Relaxed structures: Na2PtO2

A uniaxial stress strained Na2PtO2 along [001]. Positive strain is tensile. The atoms and the rest of the lattice relaxed, so that the only stress is the imposed one.

Na2PtO2 (Immm), relaxed in PBE (VASP):
{"group": "Immm", "cell": {"a": 3.175, "b": 4.642, "c": 9.582}, "sites": [["Na", "4i", 0, 0, 0.3246], ["O", "4j", 0, 0.5, 0.3615], ["Pt", "2a", 0, 0, 0]]}

Na2PtO2 (Immm), relaxed in PBEsol (Quantum ESPRESSO):
{"group": "Immm", "cell": {"a": 3.138, "b": 4.6, "c": 9.429}, "sites": [["Na", "4i", 0, 0, 0.3256], ["O", "4j", 0, 0.5, 0.3614], ["Pt", "2a", 0, 0, 0]]}

Na2PtO2 (Immm), relaxed in r2SCAN (our DFT code):
{"group": "Immm", "cell": {"a": 3.138, "b": 4.571, "c": 9.428}, "sites": [["Na", "4i", 0, 0, 0.3238], ["O", "4j", 0, 0.5, 0.3599], ["Pt", "2a", 0, 0, 0]]}

Na2PtO2 (Immm), relaxed in rev-vdW-DF2 (CP2K):
{"group": "Immm", "cell": {"a": 3.165, "b": 4.6, "c": 9.489}, "sites": [["Na", "4i", 0, 0, 0.3242], ["O", "4j", 0, 0.5, 0.36], ["Pt", "2a", 0, 0, 0]]}

Na2PtO2 (Immm), +0.5% uniaxial strain along [001], relaxed in PBE (VASP):
{"group": "Immm", "cell": {"a": 3.171, "b": 4.637, "c": 9.631}, "sites": [["Na", "4i", 0, 0, 0.3243], ["O", "4j", 0, 0.5, 0.3619], ["Pt", "2a", 0, 0, 0]]}

Na2PtO2 (Immm), +0.5% uniaxial strain along [001], relaxed in PBEsol (Quantum ESPRESSO):
{"group": "Immm", "cell": {"a": 3.134, "b": 4.596, "c": 9.475}, "sites": [["Na", "4i", 0, 0, 0.3253], ["O", "4j", 0, 0.5, 0.3618], ["Pt", "2a", 0, 0, 0]]}

Na2PtO2 (Immm), +0.5% uniaxial strain along [001], relaxed in r2SCAN (our DFT code):
{"group": "Immm", "cell": {"a": 3.135, "b": 4.567, "c": 9.472}, "sites": [["Na", "4i", 0, 0, 0.3235], ["O", "4j", 0, 0.5, 0.3603], ["Pt", "2a", 0, 0, 0]]}

Na2PtO2 (Immm), +0.5% uniaxial strain along [001], relaxed in rev-vdW-DF2 (CP2K):
{"group": "Immm", "cell": {"a": 3.161, "b": 4.596, "c": 9.538}, "sites": [["Na", "4i", 0, 0, 0.3241], ["O", "4j", 0, 0.5, 0.3603], ["Pt", "2a", 0, 0, 0]]}

Na2PtO2 (Immm), +1% uniaxial strain along [001], relaxed in PBE (VASP):
{"group": "Immm", "cell": {"a": 3.168, "b": 4.632, "c": 9.679}, "sites": [["Na", "4i", 0, 0, 0.324], ["O", "4j", 0, 0.5, 0.3623], ["Pt", "2a", 0, 0, 0]]}

Na2PtO2 (Immm), +1% uniaxial strain along [001], relaxed in PBEsol (Quantum ESPRESSO):
{"group": "Immm", "cell": {"a": 3.131, "b": 4.591, "c": 9.523}, "sites": [["Na", "4i", 0, 0, 0.325], ["O", "4j", 0, 0.5, 0.3621], ["Pt", "2a", 0, 0, 0]]}

Na2PtO2 (Immm), +1% uniaxial strain along [001], relaxed in r2SCAN (our DFT code):
{"group": "Immm", "cell": {"a": 3.131, "b": 4.563, "c": 9.519}, "sites": [["Na", "4i", 0, 0, 0.3231], ["O", "4j", 0, 0.5, 0.3606], ["Pt", "2a", 0, 0, 0]]}

Na2PtO2 (Immm), +1% uniaxial strain along [001], relaxed in rev-vdW-DF2 (CP2K):
{"group": "Immm", "cell": {"a": 3.157, "b": 4.591, "c": 9.586}, "sites": [["Na", "4i", 0, 0, 0.3241], ["O", "4j", 0, 0.5, 0.3607], ["Pt", "2a", 0, 0, 0]]}

Na2PtO2 (Immm), +1.5% uniaxial strain along [001], relaxed in PBE (VASP):
{"group": "Immm", "cell": {"a": 3.165, "b": 4.627, "c": 9.727}, "sites": [["Na", "4i", 0, 0, 0.3238], ["O", "4j", 0, 0.5, 0.3627], ["Pt", "2a", 0, 0, 0]]}

Na2PtO2 (Immm), +1.5% uniaxial strain along [001], relaxed in PBEsol (Quantum ESPRESSO):
{"group": "Immm", "cell": {"a": 3.128, "b": 4.586, "c": 9.57}, "sites": [["Na", "4i", 0, 0, 0.3248], ["O", "4j", 0, 0.5, 0.3625], ["Pt", "2a", 0, 0, 0]]}

Na2PtO2 (Immm), +1.5% uniaxial strain along [001], relaxed in r2SCAN (our DFT code):
{"group": "Immm", "cell": {"a": 3.128, "b": 4.558, "c": 9.566}, "sites": [["Na", "4i", 0, 0, 0.3228], ["O", "4j", 0, 0.5, 0.361], ["Pt", "2a", 0, 0, 0]]}

Na2PtO2 (Immm), +1.5% uniaxial strain along [001], relaxed in rev-vdW-DF2 (CP2K):
{"group": "Immm", "cell": {"a": 3.154, "b": 4.587, "c": 9.633}, "sites": [["Na", "4i", 0, 0, 0.3241], ["O", "4j", 0, 0.5, 0.361], ["Pt", "2a", 0, 0, 0]]}

Na2PtO2 (Immm), +1.5% uniaxial strain along [001], other dimensions held, relaxed in PBE (VASP):
{"group": "Immm", "cell": {"a": 3.175, "b": 4.642, "c": 9.727}, "sites": [["Na", "4i", 0, 0, 0.3236], ["O", "4j", 0, 0.5, 0.363], ["Pt", "2a", 0, 0, 0]]}

Na2PtO2 (Immm), +1.5% uniaxial strain along [001], other dimensions held, relaxed in PBEsol (Quantum ESPRESSO):
{"group": "Immm", "cell": {"a": 3.138, "b": 4.6, "c": 9.57}, "sites": [["Na", "4i", 0, 0, 0.3246], ["O", "4j", 0, 0.5, 0.3628], ["Pt", "2a", 0, 0, 0]]}

Na2PtO2 (Immm), +1.5% uniaxial strain along [001], other dimensions held, relaxed in r2SCAN (our DFT code):
{"group": "Immm", "cell": {"a": 3.138, "b": 4.57, "c": 9.566}, "sites": [["Na", "4i", 0, 0, 0.3226], ["O", "4j", 0, 0.5, 0.3613], ["Pt", "2a", 0, 0, 0]]}
